Relaxed structures: AlWCN

Films of AlWCN with (11-20) faces were cut to different thicknesses. Each has the bulk's composition, and bare surfaces. Indices refer to the conventional cell of the ordered crystal (P3m1). The in-plane lattice was held at the bulk's, and all atoms relaxed.

The (11-20) surface of AlWCN (P3m1), 4.7 Å film, relaxed in PBE (VASP):
12
Lattice="5.678 0 0 0 5.4125 0 0 0 16.1248" pbc="T T F"
C 2.972 0.928 6.378
N 0.065 4.582 6.536
Al 4.865 0.788 6.645
W 1.955 4.689 6.768
W 2.068 1.614 8.062
N 5.666 1.825 8.062
C 3.016 3.454 8.062
Al 5.022 3.607 8.062
W 1.955 4.689 9.357
Al 4.865 0.788 9.48
N 0.065 4.582 9.589
C 2.972 0.928 9.747

The (11-20) surface of AlWCN (P3m1), 6.2 Å film, relaxed in PBE (VASP):
16
Lattice="5.678 0 0 0 5.4125 0 0 0 17.6872" pbc="T T F"
C 2.944 0.955 6.379
N 0.067 4.644 6.534
Al 4.825 0.812 6.673
W 1.969 4.744 6.761
C 3.016 3.442 7.905
N 5.65 1.822 8.039
Al 5.042 3.625 7.979
W 2.038 1.606 8.153
W 2.038 4.313 9.534
N 5.65 4.528 9.648
Al 5.042 0.919 9.708
C 3.016 0.736 9.782
W 1.969 2.037 10.926
Al 4.825 3.519 11.014
N 0.067 1.937 11.153
C 2.944 3.661 11.308

The (11-20) surface of AlWCN (P3m1), 7.8 Å film, relaxed in PBE (VASP):
20
Lattice="5.678 0 0 0 5.4125 0 0 0 19.2496" pbc="T T F"
C 2.965 0.979 6.353
N 0.044 4.6 6.58
Al 4.84 0.793 6.675
W 1.948 4.776 6.761
N 5.651 1.831 8.014
C 2.908 3.515 7.999
Al 4.959 3.584 8.008
W 2.063 1.624 8.07
C 3.142 0.882 9.625
Al 5.184 0.888 9.625
N 5.633 4.42 9.625
W 2.004 4.529 9.625
W 2.063 1.624 11.18
N 5.651 1.831 11.235
Al 4.959 3.584 11.241
C 2.908 3.515 11.25
W 1.948 4.776 12.489
Al 4.84 0.793 12.574
N 0.044 4.6 12.669
C 2.965 0.979 12.896

The (11-20) surface of AlWCN (P3m1), 9.4 Å film, relaxed in PBE (VASP):
24
Lattice="5.678 0 0 0 5.4125 0 0 0 20.812" pbc="T T F"
C 2.968 0.999 6.359
N 0.053 4.61 6.571
Al 4.843 0.801 6.677
W 1.957 4.788 6.741
N 5.638 1.824 8.048
C 2.93 3.51 7.954
Al 4.985 3.598 8.005
W 2.051 1.649 8.081
Al 5.058 0.879 9.64
W 2.038 4.481 9.569
N 5.628 4.467 9.603
C 3.017 0.869 9.691
C 3.017 3.576 11.121
W 2.038 1.775 11.243
N 5.628 1.761 11.209
Al 5.058 3.585 11.172
W 2.051 4.355 12.731
Al 4.985 0.891 12.807
N 5.638 4.53 12.764
C 2.93 0.804 12.858
W 1.957 2.082 14.071
Al 4.843 3.508 14.134
N 0.053 1.904 14.241
C 2.968 3.705 14.453
